Crystal record: YSc3InN5 (Imm2)

The starting structure is that of ScN (Fm-3m), with 1/5 of the Sc replaced by Y and 1/5 of the Sc replaced by In in one ordered arrangement.

Method
PBEsol: plane-wave DFT (VASP), gave the structure
PET-OMAD-S: machine-learned potential, relaxed for itself
r2SCAN: meta-GGA DFT (VASP), at the PBEsol geometry

Computing times, on virtual CPUs of a shared server
Method | k-points | One run
PBEsol (VASP) | 8×8×8 | 6.6 min on 1 CPU
r2SCAN (VASP) | 8×8×8 | 7 min on 2 CPUs
PET-OMAD-S | n/a | under 1 s on 1 CPU
One run is the wall time to compute the 10-atom cell from scratch, at fixed geometry with those k-points, plus any analysis of its bands, orbitals and charges, which differs between methods.

Properties
Property | Method and value
Band gap (eV) | PBEsol gives 0.47, r2SCAN gives 0.96
Formation energy (eV/atom) | PBEsol gives −1.556, PET-OMAD-S gives −1.556
Volume per atom (Å³) | PBEsol gives 12.11, PET-OMAD-S gives 12.07
Bulk modulus (GPa) | PBEsol gives 194, PET-OMAD-S gives 185
Harmonic-mean electron mass (m_e) | PBEsol gives 0.286
Harmonic-mean hole mass (m_e) | PBEsol gives 0.45

In PBEsol the gap is indirect; the valence edge is mainly N p; the conduction edge is mainly Sc d and Y d.

Stability
At 0 K, PBEsol finds no imaginary vibration at the zone centre.

Structure
{"space_group": "Imm2 (No. 44)", "abc_angstrom": [3.248, 4.596, 16.225], "angles": [90, 90, 90], "sites": [["N", "2b", 0, 0.5, 0.0048], ["N", "2b", 0.5, 0, 0.099], ["N", "2b", 0, 0.5, 0.1946], ["N", "2b", 0.5, 0, 0.2921], ["N", "2b", 0, 0.5, 0.4072], ["Sc", "2a", 0, 0, 0.0036], ["Sc", "2a", 0, 0, 0.5991], ["Sc", "2a", 0, 0, 0.1962], ["Y", "2a", 0, 0, 0.8006], ["In", "2a", 0, 0, 0.4027]]}